Relaxed structures: Ca2PdAu3Ga4

In Ca2PdAu3Ga4, one Au atom in 9 (4-fold site) was replaced by Ag or Cd. All runs used one cell of 30 atoms, in which the atoms and the lattice relaxed.

Ca2PdAu3Ga4 (C222), relaxed in r2SCAN (VASP):
{"group": "C222", "cell": {"a": 6.038, "b": 6.086, "c": 10.788}, "sites": [["Au", "2b", 0, 0.5, 0], ["Au", "4k", 0.25, 0.25, 0.6391], ["Ca", "4k", 0.25, 0.25, 0.2499], ["Ga", "2c", 0, 0.5, 0.5], ["Ga", "2d", 0, 0, 0.5], ["Ga", "4k", 0.25, 0.25, 0.8724], ["Pd", "2a", 0, 0, 0]]}

Ca2PdAu3Ga4 (C222), relaxed in PBEsol (VASP):
{"group": "C222", "cell": {"a": 5.986, "b": 6.01, "c": 10.803}, "sites": [["Au", "2b", 0, 0.5, 0], ["Au", "4k", 0.25, 0.25, 0.6397], ["Ca", "4k", 0.25, 0.25, 0.2493], ["Ga", "2c", 0, 0.5, 0.5], ["Ga", "2d", 0, 0, 0.5], ["Ga", "4k", 0.25, 0.25, 0.871], ["Pd", "2a", 0, 0, 0]]}

Ca2PdAu3Ga4 (C222), relaxed in SOGGA (VASP):
{"group": "C222", "cell": {"a": 5.953, "b": 5.967, "c": 10.811}, "sites": [["Au", "2b", 0, 0.5, 0], ["Au", "4k", 0.25, 0.25, 0.6398], ["Ca", "4k", 0.25, 0.25, 0.2494], ["Ga", "2c", 0, 0.5, 0.5], ["Ga", "2d", 0, 0, 0.5], ["Ga", "4k", 0.25, 0.25, 0.8703], ["Pd", "2a", 0, 0, 0]]}

Ag substituting for Au (4-fold site) in Ca2PdAu3Ga4 (C222), 1 in 9, relaxed in r2SCAN (VASP):
{"group": "C222", "cell": {"a": 6.027, "b": 18.24, "c": 10.821}, "sites": [["Ag", "2b", 0, 0.5, 0], ["Au", "4g", 0, 0.1666, 0], ["Au", "4k", 0.25, 0.25, 0.3598], ["Au", "8l", 0.2498, 0.0836, 0.6383], ["Ca", "4k", 0.25, 0.25, 0.7505], ["Ca", "8l", 0.2496, 0.4162, 0.2517], ["Ga", "2c", 0, 0.5, 0.5], ["Ga", "2d", 0, 0, 0.5], ["Ga", "4h", 0, 0.1672, 0.5], ["Ga", "4h", 0, 0.3328, 0.5], ["Ga", "4k", 0.25, 0.25, 0.1267], ["Ga", "8l", 0.2469, 0.0833, 0.8708], ["Pd", "2a", 0, 0, 0], ["Pd", "4g", 0, 0.3353, 0]]}

Ag substituting for Au (4-fold site) in Ca2PdAu3Ga4 (C222), 1 in 9, relaxed in PBEsol (VASP):
{"group": "C222", "cell": {"a": 5.969, "b": 18.037, "c": 10.83}, "sites": [["Ag", "2b", 0, 0.5, 0], ["Au", "4g", 0, 0.1664, 0], ["Au", "4k", 0.25, 0.25, 0.3591], ["Au", "8l", 0.2499, 0.0836, 0.639], ["Ca", "4k", 0.25, 0.25, 0.7513], ["Ca", "8l", 0.2498, 0.4163, 0.2508], ["Ga", "2c", 0, 0.5, 0.5], ["Ga", "2d", 0, 0, 0.5], ["Ga", "4h", 0, 0.1673, 0.5], ["Ga", "4h", 0, 0.3327, 0.5], ["Ga", "4k", 0.25, 0.25, 0.128], ["Ga", "8l", 0.2479, 0.0832, 0.8698], ["Pd", "2a", 0, 0, 0], ["Pd", "4g", 0, 0.3349, 0]]}

Ag substituting for Au (4-fold site) in Ca2PdAu3Ga4 (C222), 1 in 9, relaxed in SOGGA (VASP):
{"group": "C222", "cell": {"a": 5.942, "b": 17.909, "c": 10.83}, "sites": [["Ag", "2b", 0, 0.5, 0], ["Au", "4g", 0, 0.1664, 0], ["Au", "4k", 0.25, 0.25, 0.3592], ["Au", "8l", 0.2499, 0.0836, 0.6391], ["Ca", "4k", 0.25, 0.25, 0.751], ["Ca", "8l", 0.2498, 0.4164, 0.251], ["Ga", "2c", 0, 0.5, 0.5], ["Ga", "2d", 0, 0, 0.5], ["Ga", "4h", 0, 0.1672, 0.5], ["Ga", "4h", 0, 0.3328, 0.5], ["Ga", "4k", 0.25, 0.25, 0.1287], ["Ga", "8l", 0.2481, 0.0833, 0.8692], ["Pd", "2a", 0, 0, 0], ["Pd", "4g", 0, 0.3347, 0]]}

Cd substituting for Au (4-fold site) in Ca2PdAu3Ga4 (C222), 1 in 9, relaxed in r2SCAN (VASP) (doubtful: two programs disagree under PBEsol):
{"group": "C222", "cell": {"a": 6.031, "b": 18.401, "c": 10.801}, "sites": [["Au", "4g", 0, 0.1653, 0], ["Au", "4k", 0.25, 0.25, 0.3549], ["Au", "8l", 0.2493, 0.0852, 0.6331], ["Ca", "4k", 0.25, 0.25, 0.755], ["Ca", "8l", 0.2476, 0.416, 0.254], ["Cd", "2b", 0, 0.5, 0], ["Ga", "2c", 0, 0.5, 0.5], ["Ga", "2d", 0, 0, 0.5], ["Ga", "4h", 0, 0.1704, 0.5], ["Ga", "4h", 0, 0.3297, 0.5], ["Ga", "4k", 0.25, 0.25, 0.1213], ["Ga", "8l", 0.2389, 0.0843, 0.8657], ["Pd", "2a", 0, 0, 0], ["Pd", "4g", 0, 0.3378, 0]]}

Cd substituting for Au (4-fold site) in Ca2PdAu3Ga4 (C222), 1 in 9, relaxed in PBEsol (VASP) (doubtful: two programs disagree under PBEsol):
{"group": "C222", "cell": {"a": 5.975, "b": 18.207, "c": 10.805}, "sites": [["Au", "4g", 0, 0.1658, 0], ["Au", "4k", 0.25, 0.25, 0.3556], ["Au", "8l", 0.2495, 0.0849, 0.6346], ["Ca", "4k", 0.25, 0.25, 0.7543], ["Ca", "8l", 0.2477, 0.4161, 0.2532], ["Cd", "2b", 0, 0.5, 0], ["Ga", "2c", 0, 0.5, 0.5], ["Ga", "2d", 0, 0, 0.5], ["Ga", "4h", 0, 0.1697, 0.5], ["Ga", "4h", 0, 0.3304, 0.5], ["Ga", "4k", 0.25, 0.25, 0.1239], ["Ga", "8l", 0.2396, 0.0846, 0.8653], ["Pd", "2a", 0, 0, 0], ["Pd", "4g", 0, 0.337, 0]]}

Cd substituting for Au (4-fold site) in Ca2PdAu3Ga4 (C222), 1 in 9, relaxed in SOGGA (VASP):
{"group": "C222", "cell": {"a": 5.944, "b": 18.073, "c": 10.815}, "sites": [["Au", "4g", 0, 0.1658, 0], ["Au", "4k", 0.25, 0.25, 0.3558], ["Au", "8l", 0.2494, 0.0849, 0.6348], ["Ca", "4k", 0.25, 0.25, 0.7539], ["Ca", "8l", 0.2476, 0.4162, 0.2534], ["Cd", "2b", 0, 0.5, 0], ["Ga", "2c", 0, 0.5, 0.5], ["Ga", "2d", 0, 0, 0.5], ["Ga", "4h", 0, 0.1696, 0.5], ["Ga", "4h", 0, 0.3305, 0.5], ["Ga", "4k", 0.25, 0.25, 0.125], ["Ga", "8l", 0.2397, 0.0847, 0.8647], ["Pd", "2a", 0, 0, 0], ["Pd", "4g", 0, 0.3367, 0]]}
